Relaxed structures: TiTaSiGe

A uniaxial stress strained TiTaSiGe along [010]. Positive strain is tensile. Indices refer to the conventional cell of the ordered crystal (Pmm2). The atoms and the rest of the lattice relaxed, so that the only stress is the imposed one.

TiTaSiGe (Pmm2), relaxed in r2SCAN (VASP):
{"group": "Pmm2", "cell": {"a": 3.54, "b": 7.625, "c": 4.694}, "sites": [["Ge", "1a", 0, 0, 0.4382], ["Ge", "1d", 0.5, 0.5, 0.9455], ["Si", "1b", 0, 0.5, 0.3713], ["Si", "1c", 0.5, 0, 0.8937], ["Ta", "2h", 0.5, 0.2667, 0.488], ["Ti", "2g", 0, 0.2353, 0.9847]]}

TiTaSiGe (Pmm2), -2% uniaxial strain along [010], relaxed in r2SCAN (VASP):
{"group": "Pmm2", "cell": {"a": 3.599, "b": 7.476, "c": 4.676}, "sites": [["Ge", "1a", 0, 0, 0.4509], ["Ge", "1d", 0.5, 0.5, 0.9427], ["Si", "1b", 0, 0.5, 0.3773], ["Si", "1c", 0.5, 0, 0.9224], ["Ta", "2h", 0.5, 0.2638, 0.4766], ["Ti", "2g", 0, 0.2373, 0.9737]]}

TiTaSiGe (Pmm2), -2% uniaxial strain along [010], relaxed in PBEsol (VASP):
{"group": "Pmm2", "cell": {"a": 3.587, "b": 7.449, "c": 4.611}, "sites": [["Ge", "1a", 0, 0, 0.4573], ["Ge", "1d", 0.5, 0.5, 0.9363], ["Si", "1b", 0, 0.5, 0.3839], ["Si", "1c", 0.5, 0, 0.9481], ["Ta", "2h", 0.5, 0.2615, 0.4682], ["Ti", "2g", 0, 0.2387, 0.966]]}

TiTaSiGe (Pmm2), -1% uniaxial strain along [010], relaxed in r2SCAN (VASP):
{"group": "Pmm2", "cell": {"a": 3.572, "b": 7.552, "c": 4.68}, "sites": [["Ge", "1a", 0, 0, 0.4461], ["Ge", "1d", 0.5, 0.5, 0.9436], ["Si", "1b", 0, 0.5, 0.3744], ["Si", "1c", 0.5, 0, 0.9093], ["Ta", "2h", 0.5, 0.2652, 0.4816], ["Ti", "2g", 0, 0.2363, 0.9787]]}

TiTaSiGe (Pmm2), -1% uniaxial strain along [010], relaxed in PBEsol (VASP):
{"group": "Pmm2", "cell": {"a": 3.559, "b": 7.525, "c": 4.613}, "sites": [["Ge", "1a", 0, 0, 0.4515], ["Ge", "1d", 0.5, 0.5, 0.9362], ["Si", "1b", 0, 0.5, 0.3813], ["Si", "1c", 0.5, 0, 0.9381], ["Ta", "2h", 0.5, 0.2619, 0.4729], ["Ti", "2g", 0, 0.2384, 0.9705]]}

TiTaSiGe (Pmm2), +1% uniaxial strain along [010], relaxed in r2SCAN (VASP):
{"group": "Pmm2", "cell": {"a": 3.5, "b": 7.704, "c": 4.714}, "sites": [["Ge", "1a", 0, 0, 0.432], ["Ge", "1d", 0.5, 0.5, 0.9457], ["Si", "1b", 0, 0.5, 0.3671], ["Si", "1c", 0.5, 0, 0.8816], ["Ta", "2h", 0.5, 0.2677, 0.4935], ["Ti", "2g", 0, 0.2345, 0.9903]]}

TiTaSiGe (Pmm2), +1% uniaxial strain along [010], relaxed in PBEsol (VASP):
{"group": "Pmm2", "cell": {"a": 3.478, "b": 7.677, "c": 4.657}, "sites": [["Ge", "1a", 0, 0, 0.4293], ["Ge", "1d", 0.5, 0.5, 0.9392], ["Si", "1b", 0, 0.5, 0.3747], ["Si", "1c", 0.5, 0, 0.9017], ["Ta", "2h", 0.5, 0.2639, 0.489], ["Ti", "2g", 0, 0.2374, 0.9855]]}

TiTaSiGe (Pmm2), +2% uniaxial strain along [010], relaxed in r2SCAN (VASP):
{"group": "Pmm2", "cell": {"a": 3.471, "b": 7.781, "c": 4.722}, "sites": [["Ge", "1a", 0, 0, 0.4276], ["Ge", "1d", 0.5, 0.5, 0.9455], ["Si", "1b", 0, 0.5, 0.3652], ["Si", "1c", 0.5, 0, 0.8753], ["Ta", "2h", 0.5, 0.268, 0.4965], ["Ti", "2g", 0, 0.2344, 0.9936]]}

TiTaSiGe (Pmm2), +2% uniaxial strain along [010], relaxed in PBEsol (VASP):
{"group": "Pmm2", "cell": {"a": 3.445, "b": 7.753, "c": 4.669}, "sites": [["Ge", "1a", 0, 0, 0.4231], ["Ge", "1d", 0.5, 0.5, 0.9393], ["Si", "1b", 0, 0.5, 0.3732], ["Si", "1c", 0.5, 0, 0.8931], ["Ta", "2h", 0.5, 0.2641, 0.493], ["Ti", "2g", 0, 0.2375, 0.9897]]}

TiTaSiGe (Pmm2), +2% uniaxial strain along [010], other dimensions held, relaxed in r2SCAN (VASP):
{"group": "Pmm2", "cell": {"a": 3.538, "b": 7.781, "c": 4.696}, "sites": [["Ge", "1a", 0, 0, 0.4325], ["Ge", "1d", 0.5, 0.5, 0.9463], ["Si", "1b", 0, 0.5, 0.3698], ["Si", "1c", 0.5, 0, 0.8807], ["Ta", "2h", 0.5, 0.2683, 0.4925], ["Ti", "2g", 0, 0.2342, 0.9899]]}

TiTaSiGe (Pmm2), +2% uniaxial strain along [010], other dimensions held, relaxed in PBEsol (VASP):
{"group": "Pmm2", "cell": {"a": 3.523, "b": 7.753, "c": 4.628}, "sites": [["Ge", "1a", 0, 0, 0.4324], ["Ge", "1d", 0.5, 0.5, 0.9393], ["Si", "1b", 0, 0.5, 0.3789], ["Si", "1c", 0.5, 0, 0.9051], ["Ta", "2h", 0.5, 0.2641, 0.4859], ["Ti", "2g", 0, 0.2372, 0.9833]]}
